Relaxed structures: ZnSiO3

In ZnSiO3, every Zn atom was replaced by Mg or Cd. Each began in the structure of ZnSiO3, and the atoms and the lattice relaxed within its symmetry.

MgSiO3 (Ibam), relaxed in r2SCAN:
{"group": "Ibam", "cell": {"a": 9.487, "b": 10.758, "c": 5.467}, "sites": [["Mg", "8g", 0, 0.2477, 0.25], ["O", "8f", 0.246, 0.5, 0.25], ["O", "8j", 0.1089, 0.1643, 0.5], ["O", "8j", 0.109, 0.3309, 0], ["Si", "8j", 0.2482, 0.4171, 0]]}

CdSiO3 (Ibam), unstable to distortion according to a learned potential, relaxed in r2SCAN:
{"group": "Ibam", "cell": {"a": 9.498, "b": 9.85, "c": 5.709}, "sites": [["Cd", "8f", 0.1788, 0, 0.25], ["O", "8g", 0, 0.3451, 0.25], ["O", "8j", 0.0701, 0.1309, 0.5], ["O", "8j", 0.2285, 0.3619, 0.5], ["Si", "8j", 0.0726, 0.2957, 0.5]]}

CdSiO3 (Ibam), unstable to distortion according to a learned potential, relaxed in PBEsol:
{"group": "Ibam", "cell": {"a": 9.538, "b": 9.839, "c": 5.716}, "sites": [["Cd", "8f", 0.179, 0, 0.25], ["O", "8g", 0, 0.3451, 0.25], ["O", "8j", 0.0712, 0.1297, 0.5], ["O", "8j", 0.2288, 0.3631, 0.5], ["Si", "8j", 0.0731, 0.2956, 0.5]]}

CdSiO3 (Ibam), held on the lattice of ZnSiO3, relaxed in r2SCAN:
{"group": "Ibam", "cell": {"a": 9.36, "b": 10.864, "c": 5.475}, "sites": [["Cd", "8g", 0, 0.1842, 0.25], ["O", "8f", 0.1515, 0.5, 0.25], ["O", "8j", 0.1273, 0.2927, 0.5], ["O", "8j", 0.1284, 0.0786, 0], ["Si", "8j", 0.1984, 0.4282, 0.5]]}

CdSiO3 (Ibam), held on the lattice of ZnSiO3, relaxed in PBEsol:
{"group": "Ibam", "cell": {"a": 9.353, "b": 10.907, "c": 5.488}, "sites": [["Cd", "8g", 0, 0.187, 0.25], ["O", "8f", 0.153, 0.5, 0.25], ["O", "8j", 0.1257, 0.0807, 0], ["O", "8j", 0.1274, 0.2927, 0.5], ["Si", "8j", 0.2002, 0.4278, 0.5]]}
